Crystal record: Ho2VMn5B2 (P4/mbm)

The starting structure is that of Sc2CrRh5B2 (P4/mbm), with Sc replaced by Ho, Cr replaced by V, and Rh replaced by Mn.

Method
VASP relaxed the atoms and the lattice in PBE, with PBE PAW potentials (B, V_pv, Mn_pv, Ho_3), a 520 eV cutoff, Gaussian smearing of 0.1 eV and 3×3×9 k-points along the computed cell's own vectors. The spins are collinear and spin–orbit coupling is left out, so no moment has an orbital part. An atom's moment is the part within a sphere round it, so the atoms' moments needn't add up to the cell's. In a test, such moments on V to Ni lay typically 0.2 to 0.4 μB from measured ordered moments. In a test, a search of spin orders like the one below ended with antiparallel spins for three in four known antiferromagnets, and with parallel ones for seven in eight ferromagnets.

Computing times, on virtual CPUs of a shared Intel Xeon server
Method | k-points | Work | Runs | Total CPU time
PBE (VASP) | 3×3×9 | 1 cell of 20 atoms, relaxed | 6 | 4 h
A total includes any relaxation, mostly from another method's geometry, and further runs for band edges, spin states, other properties or references, whose cells and meshes can differ.

The 4f electrons of Ho are frozen in the core, as in Ho³⁺, so no computed moment includes theirs. By Hund's rules the free ion has 10 μB, from spin and orbit together, and a crystal's field can lower that. The PBE formation energy is against the pure elements, each relaxed by the same method, and has no fitted corrections. In a test on known compounds, such values lay typically 0.05 eV per atom from measured enthalpies, and over 0.18 in one case of ten. It doesn't show whether the crystal is stable against other compounds.

Structure
The crystal is tetragonal (P4/mbm). Its 20-atom cell in JSON:
{"lattice_angstrom": [[9.2409, 0.0, 0.0], [0.0, 9.2409, 0.0], [0.0, 0.0, 3.1039]], "species": ["B", "B", "B", "B", "V", "V", "Mn", "Mn", "Mn", "Mn", "Mn", "Mn", "Mn", "Mn", "Mn", "Mn", "Ho", "Ho", "Ho", "Ho"], "fractional": [[0.6182, 0.1182, 0.0], [0.1182, 0.3818, 0.0], [0.8818, 0.6182, 0.0], [0.3818, 0.8818, 0.0], [0.0, 0.0, 0.0], [0.5, 0.5, 0.0], [0.0657, 0.2186, 0.5], [0.2186, 0.9343, 0.5], [0.7814, 0.0657, 0.5], [0.9343, 0.7814, 0.5], [0.4343, 0.7186, 0.5], [0.5657, 0.2814, 0.5], [0.7186, 0.5657, 0.5], [0.2814, 0.4343, 0.5], [0.5, 0.0, 0.5], [0.0, 0.5, 0.5], [0.8231, 0.3231, 0.0], [0.3231, 0.1769, 0.0], [0.6769, 0.8231, 0.0], [0.1769, 0.6769, 0.0]]}

Spin moments in μB, without the 4f electrons of Ho, in the same order of atoms:
PBE: −0.15 −0.15 −0.15 −0.15 −1.40 −1.40 2.17 2.17 2.17 2.17 2.17 2.17 2.17 2.17 1.84 1.84 −0.16 −0.16 −0.16 −0.16

Results
Net spin moment of the 20-atom cell, without the 4f electrons of Ho: PBE gives 16.99 μB
Formation energy: PBE gives −0.125 eV/atom
Volume: PBE gives 13.25 Å³ per atom

In PBE the state given has antiparallel spins that don't cancel, and no gap or one of under 0.1 eV. Its spins started with sizes of 2.5 μB on V and 4 μB on Mn. The crystal was first relaxed from a start with parallel spins, and two other patterns of signs were then tried at that geometry. The first state is the one given. The nearest other had antiparallel spins that don't cancel, with a net moment of 13.74 μB for this cell, and lay 28 meV per atom of Mn or V above it. An order that wasn't tried may lie lower. The relaxation kept the symmetry of the atoms and their starting spins. Any distortions of under 0.02 Å were then averaged out.